Relaxed structures: In2Ga3Al2P7

In In2Ga3Al2P7, every P atom was replaced by N, As or Sb. Each began in the structure of In2Ga3Al2P7, and the atoms and the lattice relaxed within its symmetry.

In2Ga3Al2P7 (R3m), relaxed in HSE06 (VASP):
{"group": "R3m", "cell": {"a": 3.948, "c": 67.899}, "sites": [["Al", "3a", 0, 0, 0.2833], ["Al", "3a", 0, 0, 0.5706], ["Ga", "3a", 0, 0, 0.1453], ["Ga", "3a", 0, 0, 0.7143], ["Ga", "3a", 0, 0, 0.8579], ["In", "3a", 0, 0, 0.4296], ["In", "3a", 0, 0, 0.9985], ["P", "3a", 0, 0, 0.1107], ["P", "3a", 0, 0, 0.2484], ["P", "3a", 0, 0, 0.3921], ["P", "3a", 0, 0, 0.5358], ["P", "3a", 0, 0, 0.6796], ["P", "3a", 0, 0, 0.8231], ["P", "3a", 0, 0, 0.961]]}

In2Ga3Al2N7 (R3m), relaxed in PBEsol (Quantum ESPRESSO):
{"group": "R3m", "cell": {"a": 3.247, "c": 56.226}, "sites": [["Al", "3a", 0, 0, 0.4293], ["Al", "3a", 0, 0, 0.7184], ["Ga", "3a", 0, 0, 0.1409], ["Ga", "3a", 0, 0, 0.2863], ["Ga", "3a", 0, 0, 0.8534], ["In", "3a", 0, 0, 0.003], ["In", "3a", 0, 0, 0.5701], ["N", "3a", 0, 0, 0.0417], ["N", "3a", 0, 0, 0.1755], ["N", "3a", 0, 0, 0.3205], ["N", "3a", 0, 0, 0.4628], ["N", "3a", 0, 0, 0.6085], ["N", "3a", 0, 0, 0.7521], ["N", "3a", 0, 0, 0.8875]]}

In2Ga3Al2N7 (R3m), relaxed in r2SCAN (VASP):
{"group": "R3m", "cell": {"a": 3.252, "c": 56.357}, "sites": [["Al", "3a", 0, 0, 0.2813], ["Al", "3a", 0, 0, 0.5706], ["Ga", "3a", 0, 0, 0.1468], ["Ga", "3a", 0, 0, 0.7136], ["Ga", "3a", 0, 0, 0.8592], ["In", "3a", 0, 0, 0.43], ["In", "3a", 0, 0, 0.9968], ["N", "3a", 0, 0, 0.1127], ["N", "3a", 0, 0, 0.2478], ["N", "3a", 0, 0, 0.3915], ["N", "3a", 0, 0, 0.5373], ["N", "3a", 0, 0, 0.6795], ["N", "3a", 0, 0, 0.8247], ["N", "3a", 0, 0, 0.958]]}

In2Ga3Al2As7 (R3m), relaxed in HSE06 (VASP):
{"group": "R3m", "cell": {"a": 4.099, "c": 70.439}, "sites": [["Al", "3a", 0, 0, 0.4293], ["Al", "3a", 0, 0, 0.7166], ["As", "3a", 0, 0, 0.0389], ["As", "3a", 0, 0, 0.177], ["As", "3a", 0, 0, 0.3205], ["As", "3a", 0, 0, 0.4642], ["As", "3a", 0, 0, 0.6079], ["As", "3a", 0, 0, 0.7515], ["As", "3a", 0, 0, 0.8896], ["Ga", "3a", 0, 0, 0.1421], ["Ga", "3a", 0, 0, 0.2858], ["Ga", "3a", 0, 0, 0.8548], ["In", "3a", 0, 0, 0.0015], ["In", "3a", 0, 0, 0.5705]]}

In2Ga3Al2As7 (R3m), relaxed in PBEsol (Quantum ESPRESSO):
{"group": "R3m", "cell": {"a": 4.093, "c": 70.307}, "sites": [["Al", "3a", 0, 0, 0.4293], ["Al", "3a", 0, 0, 0.7165], ["As", "3a", 0, 0, 0.0389], ["As", "3a", 0, 0, 0.177], ["As", "3a", 0, 0, 0.3205], ["As", "3a", 0, 0, 0.4643], ["As", "3a", 0, 0, 0.6079], ["As", "3a", 0, 0, 0.7516], ["As", "3a", 0, 0, 0.8895], ["Ga", "3a", 0, 0, 0.1421], ["Ga", "3a", 0, 0, 0.2857], ["Ga", "3a", 0, 0, 0.8548], ["In", "3a", 0, 0, 0.0015], ["In", "3a", 0, 0, 0.5705]]}

In2Ga3Al2As7 (R3m), relaxed in r2SCAN (VASP):
{"group": "R3m", "cell": {"a": 4.098, "c": 70.439}, "sites": [["Al", "3a", 0, 0, 0.4293], ["Al", "3a", 0, 0, 0.7166], ["As", "3a", 0, 0, 0.039], ["As", "3a", 0, 0, 0.177], ["As", "3a", 0, 0, 0.3205], ["As", "3a", 0, 0, 0.4642], ["As", "3a", 0, 0, 0.6079], ["As", "3a", 0, 0, 0.7516], ["As", "3a", 0, 0, 0.8894], ["Ga", "3a", 0, 0, 0.1421], ["Ga", "3a", 0, 0, 0.2857], ["Ga", "3a", 0, 0, 0.8547], ["In", "3a", 0, 0, 0.0015], ["In", "3a", 0, 0, 0.5705]]}

In2Ga3Al2Sb7 (R3m), relaxed in HSE06 (VASP):
{"group": "R3m", "cell": {"a": 4.431, "c": 76.071}, "sites": [["Al", "3a", 0, 0, 0.4293], ["Al", "3a", 0, 0, 0.7161], ["Ga", "3a", 0, 0, 0.1424], ["Ga", "3a", 0, 0, 0.2856], ["Ga", "3a", 0, 0, 0.8551], ["In", "3a", 0, 0, 0.0011], ["In", "3a", 0, 0, 0.5706], ["Sb", "3a", 0, 0, 0.0383], ["Sb", "3a", 0, 0, 0.1774], ["Sb", "3a", 0, 0, 0.3205], ["Sb", "3a", 0, 0, 0.4645], ["Sb", "3a", 0, 0, 0.6078], ["Sb", "3a", 0, 0, 0.7513], ["Sb", "3a", 0, 0, 0.8901]]}

In2Ga3Al2Sb7 (R3m), relaxed in PBEsol (Quantum ESPRESSO):
{"group": "R3m", "cell": {"a": 4.412, "c": 75.614}, "sites": [["Al", "3a", 0, 0, 0.4293], ["Al", "3a", 0, 0, 0.7161], ["Ga", "3a", 0, 0, 0.1424], ["Ga", "3a", 0, 0, 0.2855], ["Ga", "3a", 0, 0, 0.855], ["In", "3a", 0, 0, 0.0011], ["In", "3a", 0, 0, 0.5706], ["Sb", "3a", 0, 0, 0.0383], ["Sb", "3a", 0, 0, 0.1774], ["Sb", "3a", 0, 0, 0.3204], ["Sb", "3a", 0, 0, 0.4646], ["Sb", "3a", 0, 0, 0.6078], ["Sb", "3a", 0, 0, 0.7514], ["Sb", "3a", 0, 0, 0.89]]}

In2Ga3Al2Sb7 (R3m), relaxed in r2SCAN (VASP):
{"group": "R3m", "cell": {"a": 4.435, "c": 76.08}, "sites": [["Al", "3a", 0, 0, 0.2838], ["Al", "3a", 0, 0, 0.5706], ["Ga", "3a", 0, 0, 0.145], ["Ga", "3a", 0, 0, 0.7144], ["Ga", "3a", 0, 0, 0.8576], ["In", "3a", 0, 0, 0.4294], ["In", "3a", 0, 0, 0.9989], ["Sb", "3a", 0, 0, 0.1101], ["Sb", "3a", 0, 0, 0.2486], ["Sb", "3a", 0, 0, 0.3922], ["Sb", "3a", 0, 0, 0.5355], ["Sb", "3a", 0, 0, 0.6795], ["Sb", "3a", 0, 0, 0.8227], ["Sb", "3a", 0, 0, 0.9617]]}

In2Ga3Al2As7 (R3m), held on the lattice of In2Ga3Al2P7, relaxed in HSE06 (VASP):
{"group": "R3m", "cell": {"a": 3.948, "c": 67.899}, "sites": [["Al", "3a", 0, 0, 0.2834], ["Al", "3a", 0, 0, 0.5708], ["As", "3a", 0, 0, 0.1108], ["As", "3a", 0, 0, 0.2483], ["As", "3a", 0, 0, 0.392], ["As", "3a", 0, 0, 0.5358], ["As", "3a", 0, 0, 0.6796], ["As", "3a", 0, 0, 0.8231], ["As", "3a", 0, 0, 0.9608], ["Ga", "3a", 0, 0, 0.1455], ["Ga", "3a", 0, 0, 0.7144], ["Ga", "3a", 0, 0, 0.8581], ["In", "3a", 0, 0, 0.4293], ["In", "3a", 0, 0, 0.9982]]}

In2Ga3Al2As7 (R3m), held on the lattice of In2Ga3Al2P7, relaxed in PBEsol (Quantum ESPRESSO):
{"group": "R3m", "cell": {"a": 3.937, "c": 67.679}, "sites": [["Al", "3a", 0, 0, 0.4293], ["Al", "3a", 0, 0, 0.7166], ["As", "3a", 0, 0, 0.0392], ["As", "3a", 0, 0, 0.1769], ["As", "3a", 0, 0, 0.3203], ["As", "3a", 0, 0, 0.4643], ["As", "3a", 0, 0, 0.608], ["As", "3a", 0, 0, 0.7517], ["As", "3a", 0, 0, 0.8892], ["Ga", "3a", 0, 0, 0.1419], ["Ga", "3a", 0, 0, 0.2856], ["Ga", "3a", 0, 0, 0.8544], ["In", "3a", 0, 0, 0.0019], ["In", "3a", 0, 0, 0.5707]]}

In2Ga3Al2As7 (R3m), held on the lattice of In2Ga3Al2P7, relaxed in r2SCAN (VASP):
{"group": "R3m", "cell": {"a": 3.948, "c": 67.908}, "sites": [["Al", "3a", 0, 0, 0.2833], ["Al", "3a", 0, 0, 0.5707], ["As", "3a", 0, 0, 0.1109], ["As", "3a", 0, 0, 0.2483], ["As", "3a", 0, 0, 0.392], ["As", "3a", 0, 0, 0.5358], ["As", "3a", 0, 0, 0.6797], ["As", "3a", 0, 0, 0.8231], ["As", "3a", 0, 0, 0.9608], ["Ga", "3a", 0, 0, 0.1456], ["Ga", "3a", 0, 0, 0.7144], ["Ga", "3a", 0, 0, 0.858], ["In", "3a", 0, 0, 0.4293], ["In", "3a", 0, 0, 0.9982]]}
